Relaxed structures: Ba4SbBr5

Films of Ba4SbBr5 with (010) faces were cut to different thicknesses. Each has the bulk's composition, and bare surfaces. Indices refer to the conventional cell of the ordered crystal (C2/m). The in-plane lattice was held at the bulk's, and all atoms relaxed.

The (010) surface of Ba4SbBr5 (C2/m), 4.9 Å film, relaxed in HSE06:
20
Lattice="19.546 0.0253 0 -1.5213 8.415 0 0 0 15.4545" pbc="T T F"
Br 14.773 3.177 5.812
Br 3.252 5.263 5.812
Br 4.605 0.732 6.33
Br 13.419 7.708 6.33
Ba 2.043 2.523 7.023
Ba 15.981 5.917 7.023
Ba 11.913 2.637 7.507
Ba 6.112 5.803 7.507
Sb 0 0 7.671
Br 9.773 0.013 7.74
Br -0.761 4.207 7.714
Sb 9.012 4.22 7.783
Ba 16.646 1.608 7.948
Ba 1.379 6.832 7.948
Ba 6.969 1.697 8.432
Ba 11.056 6.743 8.432
Br 4.407 3.488 9.125
Br 13.618 4.952 9.125
Br 13.785 1.069 9.643
Br 4.239 7.372 9.643

The (010) surface of Ba4SbBr5 (C2/m), 4.9 Å film, relaxed in PBEsol:
20
Lattice="19.1226 -0.0011 0 -1.4995 8.2826 0 0 0 15.4545" pbc="T T F"
Br 14.463 3.078 5.781
Br 3.16 5.204 5.781
Br 4.562 0.661 6.395
Br 13.061 7.621 6.395
Ba 2.017 2.462 6.954
Ba 15.606 5.82 6.954
Ba 11.672 2.529 7.453
Ba 5.951 5.753 7.453
Br -0.75 4.141 7.593
Sb 0 0 7.738
Sb 8.812 4.141 7.716
Br 9.561 -0.001 7.862
Ba 16.262 1.611 8.001
Ba 1.361 6.671 8.001
Ba 6.794 1.679 8.501
Ba 10.829 6.603 8.501
Br 4.25 3.48 9.06
Br 13.373 4.802 9.06
Br 13.471 1.062 9.674
Br 4.152 7.22 9.674

The (010) surface of Ba4SbBr5 (C2/m), 4.9 Å film, relaxed in r2SCAN:
20
Lattice="19.3659 -0.0266 0 -1.5297 8.4324 0 0 0 15.4545" pbc="T T F"
Br 14.659 3.124 5.758
Br 3.177 5.282 5.758
Br 4.632 0.679 6.37
Br 13.204 7.726 6.37
Ba 2.029 2.49 6.925
Ba 15.807 5.915 6.925
Ba 11.812 2.569 7.447
Ba 6.024 5.837 7.447
Br -0.765 4.216 7.592
Sb 0 0 7.746
Sb 8.918 4.203 7.709
Br 9.683 -0.013 7.862
Ba 16.472 1.607 8.007
Ba 1.364 6.798 8.007
Ba 6.889 1.713 8.529
Ba 10.947 6.693 8.529
Br 4.286 3.523 9.085
Br 13.55 4.882 9.085
Br 13.625 1.053 9.696
Br 4.211 7.353 9.696

The (010) surface of Ba4SbBr5 (C2/m), 7.4 Å film, relaxed in HSE06:
30
Lattice="19.546 0.0253 0 -1.5213 8.415 0 0 0 17.9091" pbc="T T F"
Br 16.998 2.859 5.992
Br 1.027 5.582 5.992
Br 3.444 1.127 6.465
Sb 9.012 4.22 6.477
Br 14.58 7.314 6.465
Ba 0.647 2.422 6.619
Ba 11.712 2.548 6.551
Ba 6.312 5.892 6.551
Ba 17.378 6.018 6.619
Br 9.773 0.013 6.995
Sb 0 0 8.955
Br 13.137 0.76 8.955
Ba 16.352 0.967 8.955
Ba 7.844 2.202 8.955
Br 5.137 4.064 8.955
Br -0.761 4.207 8.955
Br 12.888 4.376 8.955
Ba 10.181 6.238 8.955
Ba 1.672 7.473 8.955
Br 4.888 7.68 8.955
Br 9.773 0.013 10.914
Ba 0.647 2.422 11.29
Ba 17.378 6.018 11.29
Br 3.444 1.127 11.444
Ba 11.712 2.548 11.358
Sb 9.012 4.22 11.432
Ba 6.312 5.892 11.358
Br 14.58 7.314 11.444
Br 16.998 2.859 11.917
Br 1.027 5.582 11.917

The (010) surface of Ba4SbBr5 (C2/m), 7.4 Å film, relaxed in PBEsol:
30
Lattice="19.1226 -0.0011 0 -1.4995 8.2826 0 0 0 17.9091" pbc="T T F"
Br 16.635 2.771 6.035
Br 0.988 5.511 6.035
Sb 8.812 4.141 6.518
Br 3.425 1.05 6.553
Ba 11.494 2.483 6.583
Ba 6.129 5.798 6.583
Br 14.198 7.232 6.553
Ba 0.679 2.381 6.655
Ba 16.944 5.9 6.655
Br 9.561 -0.001 7.043
Sb 0 0 8.955
Br 12.842 0.745 8.955
Ba 16.003 1.056 8.955
Ba 7.654 2.144 8.955
Br 4.97 3.986 8.955
Br -0.75 4.141 8.955
Br 12.653 4.296 8.955
Ba 9.969 6.137 8.955
Ba 1.62 7.225 8.955
Br 4.781 7.537 8.955
Br 9.561 -0.001 10.866
Ba 0.679 2.381 11.254
Ba 11.494 2.483 11.326
Ba 6.129 5.798 11.326
Ba 16.944 5.9 11.254
Br 3.425 1.05 11.356
Sb 8.812 4.141 11.391
Br 14.198 7.232 11.356
Br 16.635 2.771 11.874
Br 0.988 5.511 11.874

The (010) surface of Ba4SbBr5 (C2/m), 7.4 Å film, relaxed in r2SCAN:
30
Lattice="19.3659 -0.0266 0 -1.5297 8.4324 0 0 0 17.9091" pbc="T T F"
Br 16.825 2.809 5.989
Br 1.011 5.597 5.989
Br 3.482 1.089 6.498
Ba 11.63 2.526 6.54
Sb 8.918 4.203 6.485
Ba 6.206 5.88 6.54
Br 14.354 7.317 6.498
Ba 0.689 2.423 6.624
Ba 17.147 5.983 6.624
Br 9.683 -0.013 7.006
Sb 0 0 8.955
Br 13.002 0.74 8.955
Ba 16.197 1.023 8.955
Ba 7.729 2.181 8.955
Br 4.979 4.05 8.955
Br -0.765 4.216 8.955
Br 12.857 4.355 8.955
Ba 10.107 6.225 8.955
Ba 1.639 7.383 8.955
Br 4.834 7.666 8.955
Br 9.683 -0.013 10.903
Ba 0.689 2.423 11.285
Ba 17.147 5.983 11.285
Br 3.482 1.089 11.411
Ba 11.63 2.526 11.37
Sb 8.918 4.203 11.424
Ba 6.206 5.88 11.37
Br 14.354 7.317 11.411
Br 16.825 2.809 11.92
Br 1.011 5.597 11.92

The (010) surface of Ba4SbBr5 (C2/m), 9.8 Å film, relaxed in HSE06:
40
Lattice="19.546 0.0253 0 -1.5213 8.415 0 0 0 20.3636" pbc="T T F"
Sb 9.012 4.22 6.019
Br 14.997 3.269 6.153
Br 3.028 5.171 6.153
Ba 11.847 2.503 6.661
Ba 6.177 5.937 6.661
Br 9.773 0.013 6.791
Br 4.481 0.842 6.93
Br 13.544 7.598 6.93
Br -0.761 4.207 7.547
Ba 2.157 2.704 8.026
Ba 15.867 5.736 8.026
Ba 7.733 2.254 8.278
Ba 10.292 6.186 8.278
Ba 16.683 1.532 8.396
Ba 1.341 6.908 8.396
Sb 0 0 9.219
Br 5.173 3.966 9.2
Br 12.851 4.474 9.2
Br 12.368 0.645 9.636
Br 5.657 7.795 9.636
Br 16.19 3.6 10.727
Br 1.834 4.84 10.727
Sb 9.012 4.22 11.144
Br 3.839 0.254 11.164
Br 14.186 8.186 11.164
Ba 11.875 2.713 11.967
Ba 6.15 5.727 11.967
Ba 1.279 1.966 12.085
Ba 16.745 6.475 12.085
Ba 6.855 1.516 12.338
Ba 11.17 6.924 12.338
Br 9.773 0.013 12.817
Br 4.531 3.378 13.434
Br 13.493 5.062 13.434
Br -0.761 4.207 13.573
Ba 16.711 1.743 13.703
Ba 1.314 6.698 13.703
Br 13.561 0.976 14.21
Br 4.463 7.464 14.21
Sb 0 0 14.345

The (010) surface of Ba4SbBr5 (C2/m), 9.8 Å film, relaxed in PBEsol:
40
Lattice="19.1226 -0.0011 0 -1.4995 8.2826 0 0 0 20.3636" pbc="T T F"
Sb 8.812 4.141 6.05
Br 14.689 3.283 6.262
Br 2.934 4.998 6.262
Br 9.561 -0.001 6.793
Ba 11.623 2.455 6.765
Ba 6 5.827 6.765
Br 4.453 0.832 6.987
Br 13.17 7.45 6.987
Br -0.75 4.141 7.783
Ba 7.536 2.158 8.238
Ba 2.156 2.627 8.23
Ba 15.467 5.655 8.23
Ba 10.087 6.124 8.238
Ba 16.309 1.497 8.431
Ba 1.314 6.785 8.431
Sb 0 0 9.345
Br 5.059 3.817 9.317
Br 12.564 4.465 9.317
Br 12.188 0.712 9.551
Br 5.435 7.569 9.551
Br 15.746 3.427 10.813
Br 1.877 4.854 10.813
Br 3.752 0.324 11.046
Sb 8.812 4.141 11.019
Br 13.871 7.957 11.046
Ba 11.625 2.643 11.932
Ba 5.998 5.639 11.932
Ba 6.655 1.514 12.133
Ba 1.275 1.983 12.126
Ba 16.348 6.299 12.126
Ba 10.968 6.767 12.133
Br 9.561 -0.001 12.581
Br 4.359 3.309 13.376
Br 13.264 4.973 13.376
Ba 16.311 1.685 13.599
Br -0.75 4.141 13.57
Ba 1.312 6.597 13.599
Br 13.246 0.856 14.102
Br 4.378 7.425 14.102
Sb 0 0 14.314

The (010) surface of Ba4SbBr5 (C2/m), 9.8 Å film, relaxed in r2SCAN:
40
Lattice="19.3659 -0.0266 0 -1.5297 8.4324 0 0 0 20.3636" pbc="T T F"
Sb 8.918 4.203 6.001
Br 14.879 3.293 6.169
Br 2.957 5.113 6.169
Br 9.683 -0.013 6.745
Ba 11.758 2.478 6.667
Ba 6.078 5.928 6.667
Br 4.521 0.838 6.93
Br 13.315 7.568 6.93
Br -0.765 4.216 7.668
Ba 2.157 2.673 8.123
Ba 15.68 5.733 8.123
Ba 7.62 2.197 8.215
Ba 10.216 6.209 8.215
Ba 16.505 1.496 8.403
Ba 1.332 6.91 8.403
Sb 0 0 9.258
Br 5.102 3.907 9.26
Br 12.735 4.499 9.26
Br 12.283 0.676 9.572
Br 5.554 7.729 9.572
Br 16.001 3.5 10.792
Br 1.835 4.906 10.792
Br 3.817 0.296 11.104
Sb 8.918 4.203 11.106
Br 14.02 8.11 11.104
Ba 11.78 2.68 11.961
Ba 6.057 5.726 11.961
Ba 1.298 2.006 12.149
Ba 16.538 6.399 12.149
Ba 6.761 1.53 12.241
Ba 11.075 6.876 12.241
Br 9.683 -0.013 12.695
Br 4.397 3.365 13.433
Br 13.439 5.041 13.433
Br -0.765 4.216 13.619
Ba 16.526 1.698 13.697
Ba 1.311 6.708 13.697
Br 13.405 0.883 14.195
Br 4.431 7.523 14.195
Sb 0 0 14.362
